Computed properties of MgPtPdGe (Pmmm)

The starting structure is a calculated one from the Alexandria database (agm005213748).

How was it computed?
We optimised the atoms and lattice with plane-wave r2SCAN in our DFT code, keeping the symmetry. For comparison we relaxed it with PBEsol (our DFT code).

Computing times, on virtual CPUs of a shared AMD EPYC server
Method | k-points | One run
r2SCAN (our DFT code) | 12×10×9 | 57 s on 1 CPU
r2SCAN (VASP) | 12×10×9 | not given
PBEsol (our DFT code) | 12×10×9 | 40 s on 1 CPU
SCAN (VASP) | 12×10×9 | not given
mBEEF (VASP) | 12×10×9 | not given
HSE06 (our DFT code) | 10×8×7 | 38 s on 4 CPUs
HSE12s+SOC (our DFT code) | 10×8×7 | 2.2 min on 12 CPUs
PBEsol+DMFT (w2dynamics) | 12×10×10 | not given
One run is the wall time to compute the 4-atom cell from scratch, at fixed geometry with those k-points, plus any analysis of its bands, orbitals and charges, which differs between methods. DMFT's k-points and times are for primitive cells, which can have fewer atoms, and one run covers its bands and all the iterations of its loop.

The plasma energy is the unscreened one, from the bands' slopes on the Fermi surface, which was sampled on a fine grid of its own, and not on the k-mesh. It is not the plasmon's energy, which is shifted by transitions between bands. Among metals that have been measured, Drude fits to optical data mostly come within 10% of such values for simple and noble metals. They are up to about 40% lower for transition metals and their compounds, and lower still for strongly correlated ones. The mean over directions is a root mean square. Spin-orbit coupling can matter with Pt: in tests on metals with 5d elements, it lowered the plasma energy by 5% typically and 17% at most. The product ρλ of resistivity and mean free path follows from the Fermi surface alone, which was sampled on a fine grid of its own, and not on the k-mesh. It assumes one mean free path λ for all electrons, and gives neither ρ nor λ by itself. The smaller it is, the less resistivity a thin film's or wire's surfaces add. As a guide to real films it is rough: among metals that have been measured, fits to resistivity against thickness match it for some, and are larger for most, at times tenfold. The mean over directions is a harmonic one. Spin-orbit coupling can matter with Pt: in tests on W and Pt, it raised ρλ by 10 to 25%.

What does the calculation predict?
Property | r2SCAN | PBEsol
Formation energy (eV/atom) | −0.567 | −0.585
Volume per atom (Å³) | 15.22 | 15.03
Drude plasma energy (mean over directions), in eV | 6.79 | 6.57
Resistivity times mean free path, ρλ (mean over directions), in 10⁻¹⁶ Ω m² | 9.68 | 9.66

It has no band gap in r2SCAN. It has none in HSE06 or HSE12s+SOC either. Dynamical mean-field theory (PBEsol+DMFT in w2dynamics; U = 5.1 eV and J = 0.7 eV on Pd d) describes the paramagnet at 600 K. Such results depend on U and J. The paramagnet is a Fermi liquid. It has a mass enhancement of 1.0 and no large unscreened d moment.

What is known of its stability?
At 0 K, PBEsol finds an imaginary vibration in a supercell of 144 atoms, which may only come from too few k-points.

Where are the atoms?
The crystal is orthorhombic (Pmmm). Its primitive cell in POSCAR format:
MgPtPdGe
1.0
3.4725 0 0
0 4.1431 0
0 0 4.2322
Mg Ge Pd Pt
1 1 1 1
Direct
0 0 0
0 0.5 0.5
0.5 0.5 0
0.5 0 0.5